Relaxed structures: InAl2Sb3

One point defect at a time was put into InAl2Sb3: In-on-Al antisite (site 2 of 2); Sb vacancy (next to 4 Al). The perfect cell has 24 atoms. Its lattice was held, and the atoms relaxed.

InAl2Sb3 (P3m1), relaxed in PBE (VASP):
{"group": "P3m1", "cell": {"a": 4.499, "c": 11.023}, "sites": [["Al", "1a", 0, 0, 0.0048], ["Al", "1b", "1/3", "2/3", 0.3277], ["In", "1c", "2/3", "1/3", 0.6682], ["Sb", "1a", 0, 0, 0.2501], ["Sb", "1b", "1/3", "2/3", 0.5714], ["Sb", "1c", "2/3", "1/3", 0.9278]]}

A neutral In-on-Al antisite (site 2 of 2) in InAl2Sb3 (P3m1), 24-atom cell, relaxed in PBE (VASP):
{"group": "P3m1", "cell": {"a": 8.997, "c": 11.023}, "sites": [["Al", "1b", "1/3", "2/3", 0.0074], ["Al", "3d", 0.0004, 0.5002, 0.3276], ["Al", "3d", 0.3357, 0.1679, 0.0022], ["In", "1a", 0, 0, 0.3283], ["In", "1c", "2/3", "1/3", 0.664], ["In", "3d", 0.1683, 0.3367, 0.6712], ["Sb", "1a", 0, 0, 0.5844], ["Sb", "1b", "1/3", "2/3", 0.2513], ["Sb", "1c", "2/3", "1/3", 0.9221], ["Sb", "3d", 0.001, 0.5005, 0.5707], ["Sb", "3d", 0.1673, 0.3347, 0.9299], ["Sb", "3d", 0.3456, 0.1728, 0.2461]]}

A neutral Sb vacancy (next to 4 Al) in InAl2Sb3 (P3m1), 24-atom cell, spin-polarized, relaxed in PBE (VASP):
23
Lattice="8.9971 0 0 -4.4986 7.7917 0 0 0 11.0233" pbc="T T T"
Al -2.149 3.727 0.04
Al 0.191 7.78 0.04
Al -4.069 7.538 0.543
Sb 2.34 3.837 2.65
Sb 4.323 0.041 2.713
Sb 6.619 4.018 2.713
Al -2.724 6.761 2.975
Al 4.533 2.571 3.722
Al -0.035 3.563 3.915
Al 1.39 6.031 3.915
Sb -2.392 6.569 5.876
Sb -0.016 2.63 6.391
Sb 4.522 2.578 6.422
Sb 2.207 6.481 6.391
In 2.24 1.197 7.337
In 4.576 5.244 7.337
In -0.191 5.298 7.328
In 6.787 1.27 7.525
Sb 2.382 1.196 10.224
Sb 4.648 5.122 10.224
Sb 0.027 5.173 10.233
Sb 7.101 1.088 10.433
Al 2.33 3.843 10.934
